LiFeAs2O7 (C2)

The starting structure is Materials Project mp-18878.

VASP relaxed the atoms and the lattice in PBE+U, with PBE PAW potentials (Li_sv, O, Fe_pv, As), a 520 eV cutoff, Gaussian smearing of 0.05 eV, U = 5.3 eV on Fe d and 5×5×2 k-points along the computed cell's own vectors. r2SCAN was run once at that geometry, with no U, from the same starting spins. The spins are collinear and spin–orbit coupling is left out, so no moment has an orbital part. An atom's moment is the part within a sphere round it, so the atoms' moments needn't add up to the cell's. In a test, such moments on V to Ni lay typically 0.2 to 0.4 μB from measured ordered moments. In a test, a search of spin orders like the one below ended with antiparallel spins for three in four known antiferromagnets, and with parallel ones for seven in eight ferromagnets.

Computing times, on virtual CPUs of a shared server
Method | k-points | Work | Runs | Total CPU time
PBE+U (VASP) | 5×5×2 | 1 cell of 22 atoms, relaxed | 8 | 2 h
r2SCAN (VASP) | 5×5×2 | 1 cell of 22 atoms, fixed geometry | 1 | 53 min
A total includes any relaxation, mostly from another method's geometry, and further runs for band edges, spin states, other properties or references, whose cells and meshes can differ.

The PBE+U formation energy is against the pure elements, each relaxed by the same method but with no U on Fe. It includes the fitted corrections of Wang et al. (2021) that the Materials Project uses: −0.687 eV for each O and −2.256 eV for each Fe. In a test on known compounds, such values lay typically 0.05 eV per atom from measured enthalpies, and over 0.18 in one case of ten. It doesn't show whether the crystal is stable against other compounds.

The crystal is monoclinic (C2). Its 22-atom cell in fractional coordinates:
a, b, c = 4.824, 5.412, 10.825 Å; α, β, γ = 102.34°, 98.91°, 98.91°
Li 0 0.6217 0.1891
Li 0 0.6217 0.6891
O 0.8287 0.2322 0.1357
O 0.1713 0.7286 0.3839
O 0.7431 0.986 0.3384
O 0.2569 0.3231 0.007
O 0.2743 0.922 0.1444
O 0.7257 0.7112 0.039
O 0.5 0.4189 0.2906
O 0.8287 0.2322 0.6357
O 0.1713 0.7286 0.8839
O 0.7431 0.986 0.8384
O 0.2569 0.3231 0.507
O 0.2743 0.922 0.6444
O 0.7257 0.7112 0.539
O 0.5 0.4189 0.7906
Fe 0 0.9991 0.5005
Fe 0 0.9991 0.0005
As 0.5933 0.1198 0.2237
As 0.4067 0.5527 0.4401
As 0.5933 0.1198 0.7237
As 0.4067 0.5527 0.9401

Spin moments in μB, in the same order of atoms:
PBE+U: 0.00 0.00 −0.06 0.07 0.06 −0.08 −0.06 −0.07 0.00 0.06 −0.07 −0.06 0.08 0.06 0.07 0.00 4.34 −4.34 0.00 0.02 0.00 −0.02
r2SCAN: 0.00 0.00 −0.08 0.09 0.09 −0.10 −0.08 −0.09 0.01 0.08 −0.09 −0.09 0.10 0.08 0.09 −0.01 4.18 −4.18 0.00 0.02 0.00 −0.02

Net spin moment of the 22-atom cell: PBE+U gives 0.00 μB, r2SCAN gives 0.00 μB
Formation energy: PBE+U gives −1.833 eV/atom
Volume: PBE+U gives 12.16 Å³ per atom

In PBE+U the state given has antiparallel spins that cancel, and a gap at the computed k-points. Its spins started with sizes of 5 μB on Fe. The cell was doubled to hold this order. The crystal was first relaxed from a start with parallel spins, and two other patterns of signs were then tried at that geometry. The lower lay 10 meV per atom of Fe below the first state, so it was relaxed in its turn and is the one given. The first had parallel spins, with a net moment of 10.00 μB for this cell. So small a difference leaves the true order open. The relaxation kept the symmetry of the atoms and their starting spins. Any distortions of under 0.02 Å were then averaged out.